Relaxed structures: Sc2AgZn

Biaxial strain was applied to Sc2AgZn in the (001) plane. Positive strain is tensile. Indices refer to the conventional cell of the ordered crystal (Pmma). On the cubic axes of the simpler crystal in which Zn and Ag aren't told apart, (001) is of the type {110}. The atoms and the rest of the lattice relaxed, so that the only stress is the imposed one.

Sc2AgZn (Pmma), relaxed in PBEsol (VASP):
{"group": "Pmma", "cell": {"a": 4.732, "b": 3.322, "c": 9.506}, "sites": [["Ag", "2f", 0.25, 0.5, 0.6188], ["Sc", "2e", 0.25, 0, 0.3664], ["Sc", "2e", 0.25, 0, 0.877], ["Zn", "2f", 0.25, 0.5, 0.1164]]}

Sc2AgZn (Pmma), +0.5% biaxial strain in the (001) plane, relaxed in r2SCAN (VASP):
{"group": "Pmma", "cell": {"a": 4.807, "b": 3.375, "c": 9.557}, "sites": [["Ag", "2f", 0.25, 0.5, 0.6231], ["Sc", "2e", 0.25, 0, 0.3685], ["Sc", "2e", 0.25, 0, 0.8783], ["Zn", "2f", 0.25, 0.5, 0.12]]}

Sc2AgZn (Pmma), +0.5% biaxial strain in the (001) plane, relaxed in PBEsol (VASP):
{"group": "Pmma", "cell": {"a": 4.756, "b": 3.339, "c": 9.465}, "sites": [["Ag", "2f", 0.25, 0.5, 0.6225], ["Sc", "2e", 0.25, 0, 0.3683], ["Sc", "2e", 0.25, 0, 0.8784], ["Zn", "2f", 0.25, 0.5, 0.1193]]}

Sc2AgZn (Pmma), +1% biaxial strain in the (001) plane, relaxed in r2SCAN (VASP):
{"group": "Pmma", "cell": {"a": 4.831, "b": 3.392, "c": 9.526}, "sites": [["Ag", "2f", 0.25, 0.5, 0.6241], ["Sc", "2e", 0.25, 0, 0.3691], ["Sc", "2e", 0.25, 0, 0.8786], ["Zn", "2f", 0.25, 0.5, 0.1207]]}

Sc2AgZn (Pmma), +1% biaxial strain in the (001) plane, relaxed in PBEsol (VASP):
{"group": "Pmma", "cell": {"a": 4.78, "b": 3.356, "c": 9.432}, "sites": [["Ag", "2f", 0.25, 0.5, 0.6241], ["Sc", "2e", 0.25, 0, 0.3691], ["Sc", "2e", 0.25, 0, 0.8789], ["Zn", "2f", 0.25, 0.5, 0.1206]]}

Sc2AgZn (Pmma), +1.5% biaxial strain in the (001) plane, relaxed in r2SCAN (VASP) (doubtful):
{"group": "Pmma", "cell": {"a": 4.855, "b": 3.409, "c": 9.493}, "sites": [["Ag", "2f", 0.25, 0.5, 0.625], ["Sc", "2e", 0.25, 0, 0.3696], ["Sc", "2e", 0.25, 0, 0.8787], ["Zn", "2f", 0.25, 0.5, 0.1213]]}

Sc2AgZn (Pmma), +1.5% biaxial strain in the (001) plane, relaxed in PBEsol (VASP):
{"group": "Pmma", "cell": {"a": 4.803, "b": 3.372, "c": 9.399}, "sites": [["Ag", "2f", 0.25, 0.5, 0.6251], ["Sc", "2e", 0.25, 0, 0.3697], ["Sc", "2e", 0.25, 0, 0.8791], ["Zn", "2f", 0.25, 0.5, 0.1215]]}

Sc2AgZn (Pmma), +1.5% biaxial strain in the (001) plane, other dimensions held, relaxed in r2SCAN (VASP):
{"group": "Pmma", "cell": {"a": 4.855, "b": 3.409, "c": 9.59}, "sites": [["Ag", "2f", 0.25, 0.5, 0.6243], ["Sc", "2e", 0.25, 0, 0.3693], ["Sc", "2e", 0.25, 0, 0.8785], ["Zn", "2f", 0.25, 0.5, 0.1208]]}

Sc2AgZn (Pmma), +1.5% biaxial strain in the (001) plane, other dimensions held, relaxed in PBEsol (VASP):
{"group": "Pmma", "cell": {"a": 4.803, "b": 3.372, "c": 9.506}, "sites": [["Ag", "2f", 0.25, 0.5, 0.6245], ["Sc", "2e", 0.25, 0, 0.3695], ["Sc", "2e", 0.25, 0, 0.8789], ["Zn", "2f", 0.25, 0.5, 0.1209]]}
